ScLuAlInO6 (R3)

This crystal was modelled from ScGaAl2O6 (R3; itself made from Al2O3 by substitution) by replacing 50% of the Al by In in an ordered pattern, then replacing Ga by Lu.

The geometry is from PBE (VASP, 520 eV cutoff) under symmetry constraints. Values from the machine-learned potential SevenNet-0 follow a separate relaxation.

Computing times, on virtual CPUs of a shared server
Method | k-points | One run
PBE (VASP) | 7×7×7 | 4.1 min on 2 CPUs
SevenNet-0 | n/a | under 1 s on 1 CPU
One run is the wall time to compute the 10-atom cell from scratch, at fixed geometry with those k-points, plus any analysis of its bands, orbitals and charges, which differs between methods.

PBE (VASP): With the Lu_3 pseudopotential, Lu's bonds to O and F come out up to about 1% shorter than in all-electron runs with the same functional, and volumes up to 4% smaller.

The crystal is trigonal (R3). Its primitive cell in POSCAR format:
ScLuAlInO6
1.0
2.6899 1.553 5.1315
-2.6899 1.553 5.1315
0 -3.106 5.1315
O In Al Sc Lu
6 1 1 1 1
Direct
0.6983 0.4351 0.0764
0.6093 0.8843 0.3024
0.8843 0.3024 0.6093
0.0764 0.6983 0.4351
0.4351 0.0764 0.6983
0.3024 0.6093 0.8843
0.4973 0.4973 0.4973
0.6857 0.6857 0.6857
0.3028 0.3028 0.3028
0.0084 0.0084 0.0084

Lu has 6 O at 2.20 to 2.22 Å; Sc has 6 O at 2.04 to 2.28 Å; Al has 6 O at 1.90 to 2.06 Å.

Property | PBE | SevenNet-0
Band gap (eV) | 3.67 | n/a
Formation energy (eV/atom) | −2.835 | −2.867
Volume per atom (Å³) | 12.86 | 12.83
Bulk modulus (GPa) | n/a | 131
Harmonic-mean electron mass (m_e) | 0.409 | n/a

In PBE the gap is indirect; the valence edge is mainly O p.

At 0 K, SevenNet-0 finds no imaginary vibration in a supercell of 80 atoms.